Relaxed structures: Cu2In

In Cu2In, every Cu atom was replaced by Ni or Ag. Each began in the structure of Cu2In, and the atoms and the lattice relaxed within its symmetry.

Ni2In (P63/mmc), held on the lattice of Cu2In, spin-polarized, relaxed in r2SCAN (VASP):
{"group": "P6_3/mmc", "cell": {"a": 4.419, "c": 5.291}, "sites": [["In", "2c", "1/3", "2/3", 0.25], ["Ni", "2a", 0, 0, 0], ["Ni", "2d", "1/3", "2/3", 0.75]]}

Ni2In (P63/mmc), held on the lattice of Cu2In, spin-polarized, relaxed in PBEsol (VASP):
{"group": "P6_3/mmc", "cell": {"a": 4.396, "c": 5.26}, "sites": [["In", "2c", "1/3", "2/3", 0.25], ["Ni", "2a", 0, 0, 0], ["Ni", "2d", "1/3", "2/3", 0.75]]}
